Relaxed structures: MgNi2Ga

Films of MgNi2Ga with (110) faces were cut to different thicknesses. Each has the bulk's composition, and bare surfaces. The in-plane lattice was held at the bulk's, and all atoms relaxed.

MgNi2Ga (P4/mmm), relaxed in r2SCAN:
{"group": "P4/mmm", "cell": {"a": 2.928, "c": 5.986}, "sites": [["Ga", "1b", 0, 0, 0.5], ["Mg", "1a", 0, 0, 0], ["Ni", "2h", 0.5, 0.5, 0.2781]]}

MgNi2Ga (P4/mmm), relaxed in PBEsol:
{"group": "P4/mmm", "cell": {"a": 2.92, "c": 5.991}, "sites": [["Ga", "1b", 0, 0, 0.5], ["Mg", "1a", 0, 0, 0], ["Ni", "2h", 0.5, 0.5, 0.2787]]}

MgNi2Ga (P4/mmm), relaxed in r2SCAN+rVV10:
{"group": "P4/mmm", "cell": {"a": 2.919, "c": 5.963}, "sites": [["Ga", "1b", 0, 0, 0.5], ["Mg", "1a", 0, 0, 0], ["Ni", "2h", 0.5, 0.5, 0.2774]]}

The (110) surface of MgNi2Ga (P4/mmm), 4.1 Å film, relaxed in r2SCAN:
8
Lattice="5.9862 0 0 0 4.1412 0 0 0 15.0647" pbc="T T F"
Ga 2.993 2.071 6.21
Mg 0 2.071 6.306
Ni 1.739 0 6.757
Ni 4.248 0 6.757
Ni 1.739 2.071 8.308
Ni 4.248 2.071 8.308
Mg 0 0 8.759
Ga 2.993 0 8.854

The (110) surface of MgNi2Ga (P4/mmm), 4.1 Å film, relaxed in PBEsol:
8
Lattice="5.9911 0 0 0 4.1293 0 0 0 15.0647" pbc="T T F"
Ga 2.996 2.065 6.219
Mg 0 2.065 6.307
Ni 1.74 0 6.761
Ni 4.251 0 6.761
Ni 1.74 2.065 8.304
Ni 4.251 2.065 8.304
Mg 0 0 8.758
Ga 2.996 0 8.846

The (110) surface of MgNi2Ga (P4/mmm), 4.1 Å film, relaxed in r2SCAN+rVV10:
8
Lattice="5.9627 0 0 0 4.1279 0 0 0 15.0647" pbc="T T F"
Ga 2.981 2.064 6.209
Mg 0 2.064 6.292
Ni 1.728 0 6.761
Ni 4.235 0 6.761
Ni 1.728 2.064 8.304
Ni 4.235 2.064 8.304
Mg 0 0 8.773
Ga 2.981 0 8.856

The (110) surface of MgNi2Ga (P4/mmm), 6.2 Å film, relaxed in r2SCAN:
12
Lattice="5.9862 0 0 0 4.1412 0 0 0 17.1293" pbc="T T F"
Mg 0 2.071 6.291
Ga 2.993 2.071 6.36
Ni 1.714 0 6.631
Ni 4.272 0 6.631
Mg 0 0 8.565
Ga 2.993 0 8.565
Ni 1.632 2.071 8.565
Ni 4.354 2.071 8.565
Ni 1.714 0 10.499
Ni 4.272 0 10.499
Mg 0 2.071 10.838
Ga 2.993 2.071 10.769

The (110) surface of MgNi2Ga (P4/mmm), 6.2 Å film, relaxed in PBEsol:
12
Lattice="5.9911 0 0 0 4.1293 0 0 0 17.1293" pbc="T T F"
Mg 0 2.065 6.293
Ga 2.996 2.065 6.378
Ni 1.713 0 6.635
Ni 4.278 0 6.635
Mg 0 0 8.565
Ga 2.996 0 8.565
Ni 1.636 2.065 8.565
Ni 4.355 2.065 8.565
Ni 1.713 0 10.494
Ni 4.278 0 10.494
Mg 0 2.065 10.836
Ga 2.996 2.065 10.752

The (110) surface of MgNi2Ga (P4/mmm), 6.2 Å film, relaxed in r2SCAN+rVV10:
12
Lattice="5.9627 0 0 0 4.1279 0 0 0 17.1293" pbc="T T F"
Mg 0 2.064 6.281
Ga 2.981 2.064 6.363
Ni 1.703 0 6.635
Ni 4.259 0 6.635
Mg 0 0 8.565
Ga 2.981 0 8.565
Ni 1.623 2.064 8.565
Ni 4.34 2.064 8.565
Ni 1.703 0 10.494
Ni 4.259 0 10.494
Mg 0 2.064 10.848
Ga 2.981 2.064 10.766

The (110) surface of MgNi2Ga (P4/mmm), 8.3 Å film, relaxed in r2SCAN:
16
Lattice="5.9862 0 0 0 4.1412 0 0 0 19.194" pbc="T T F"
Mg 0 2.071 6.284
Ga 2.993 2.071 6.308
Ni 1.756 0 6.691
Ni 4.23 0 6.691
Ni 1.621 2.071 8.488
Ni 4.365 2.071 8.488
Mg 0 0 8.554
Ga 2.993 0 8.695
Ga 2.993 2.071 10.499
Mg 0 2.071 10.64
Ni 1.621 0 10.706
Ni 4.365 0 10.706
Ni 1.756 2.071 12.503
Ni 4.23 2.071 12.503
Mg 0 0 12.91
Ga 2.993 0 12.886

The (110) surface of MgNi2Ga (P4/mmm), 8.3 Å film, relaxed in PBEsol:
16
Lattice="5.9911 0 0 0 4.1293 0 0 0 19.194" pbc="T T F"
Mg 0 2.065 6.291
Ga 2.996 2.065 6.32
Ni 1.759 0 6.7
Ni 4.232 0 6.7
Ni 1.628 2.065 8.483
Ni 4.363 2.065 8.483
Mg 0 0 8.561
Ga 2.996 0 8.702
Ga 2.996 2.065 10.492
Mg 0 2.065 10.632
Ni 1.628 0 10.711
Ni 4.363 0 10.711
Ni 1.759 2.065 12.494
Ni 4.232 2.065 12.494
Mg 0 0 12.903
Ga 2.996 0 12.874

The (110) surface of MgNi2Ga (P4/mmm), 8.3 Å film, relaxed in r2SCAN+rVV10:
16
Lattice="5.9627 0 0 0 4.1279 0 0 0 19.194" pbc="T T F"
Mg 0 2.064 6.277
Ga 2.981 2.064 6.315
Ni 1.746 0 6.698
Ni 4.217 0 6.698
Ni 1.611 2.064 8.49
Ni 4.352 2.064 8.49
Mg 0 0 8.557
Ga 2.981 0 8.699
Ga 2.981 2.064 10.495
Mg 0 2.064 10.637
Ni 1.611 0 10.704
Ni 4.352 0 10.704
Ni 1.746 2.064 12.496
Ni 4.217 2.064 12.496
Mg 0 0 12.917
Ga 2.981 0 12.879
